Hexagonal HfZr2N3 from first principles

HfZr2N3 was built from HfZr2N3 (P3m1; itself made from ZrN by substitution) by rearranging the Zr and Hf atoms into a pattern of space group P63/mmc.

Method
VASP relaxed the cell in PBEsol, with PBE PAW potentials (N, Zr_sv, Hf_pv), a 520 eV cutoff, Gaussian smearing of 0.1 eV. A copy was also relaxed with the machine-learned potential PET-OMat-S.

Computing times, on virtual CPUs of a shared server
Method | k-points | One run
PBEsol (VASP) | 11×11×2 | not given
r2SCAN (Quantum ESPRESSO) | 11×11×2 | 8 min on 12 CPUs
PET-OMat-S | n/a | under 1 s on 1 CPU
One run is the wall time to compute the 12-atom cell from scratch, at fixed geometry with those k-points, plus any analysis of its bands, orbitals and charges, which differs between methods.

The density of states is a broadened average over interpolated bands, and can be 20% or more from the value at the Fermi level itself. The k-mesh alone can make changes of about 3% in the density of states, so its trend here is hardly resolved.

Structure
The crystal is hexagonal (P63/mmc). Its primitive cell in extended XYZ format, in Å:
12
Lattice="-1.5742 -2.7267 0 3.1485 0 0 0 0 16.278" pbc="T T T"
N 0 0 16.242
N 0 0 2.705
N 0 0 5.445
N 0 0 8.103
N 0 0 10.844
N 0 0 13.584
Zr 0 -1.818 4.068
Zr 1.574 -0.909 1.341
Zr 0 -1.818 9.48
Zr 1.574 -0.909 12.207
Hf 0 -1.818 14.913
Hf 1.574 -0.909 6.774

Properties
Property | PBEsol | PET-OMat-S
Formation energy (eV/atom) | −1.934 | −1.772
Volume per atom (Å³) | 11.65 | 12.01
Bulk modulus (GPa) | n/a | 236
Density of states within 0.4 eV of E_F (states/eV per atom) | 0.26 | n/a

It has no band gap in PBEsol, and the states at the Fermi level are mainly Zr d and Hf d.

Stability
At 0 K, PET-OMat-S finds no imaginary vibration in a supercell of 48 atoms.